Relaxed structures: CuBr

Films of CuBr with (110) faces were cut to different thicknesses. Each has the bulk's composition, and bare surfaces. The in-plane lattice was held at the bulk's, and all atoms relaxed.

The (110) surface of CuBr (F-43m), 6.1 Å film, relaxed in PBE (Quantum ESPRESSO):
6
Lattice="5.7238 0 0 0 4.0473 0 0 0 17.0472" pbc="T T F"
Br 2.822 2.024 6.206
Cu 3.777 0 7.248
Br 0.094 0 8.524
Cu 2.45 2.024 8.524
Cu 3.777 0 9.799
Br 2.822 2.024 10.842

The (110) surface of CuBr (F-43m), 8.1 Å film, relaxed in PBE (Quantum ESPRESSO):
8
Lattice="5.7238 0 0 0 4.0473 0 0 0 19.0708" pbc="T T F"
Br 2.776 2.024 6.148
Cu 3.616 0 7.266
Br 0.013 0 8.437
Cu 2.181 2.024 8.403
Br 2.874 2.024 10.634
Cu 5.043 0 10.667
Cu 0.754 2.024 11.805
Br 5.638 0 12.923

The (110) surface of CuBr (F-43m), 10.1 Å film, relaxed in PBE (Quantum ESPRESSO):
10
Lattice="5.7238 0 0 0 4.0473 0 0 0 21.0944" pbc="T T F"
Br 2.95 2.024 6.314
Cu 3.69 0 7.41
Cu 1.746 2.024 8.376
Br 0.128 0 8.546
Cu 4.37 0 10.547
Br 2.929 2.024 10.547
Br 0.128 0 12.549
Cu 1.746 2.024 12.719
Cu 3.69 0 13.684
Br 2.95 2.024 14.78

The (110) surface of CuBr (F-43m), 12.1 Å film, relaxed in PBE (Quantum ESPRESSO):
12
Lattice="5.7238 0 0 0 4.0473 0 0 0 23.118" pbc="T T F"
Br 2.822 2.024 5.61
Cu 3.774 0 6.655
Br 0.093 0 7.928
Cu 2.451 2.024 7.927
Cu 3.78 0 9.209
Br 2.82 2.024 10.244
Br 5.682 0 12.874
Cu 0.918 2.024 13.909
Cu 5.313 0 15.191
Br 2.955 2.024 15.19
Cu 0.912 2.024 16.463
Br 5.684 0 17.508
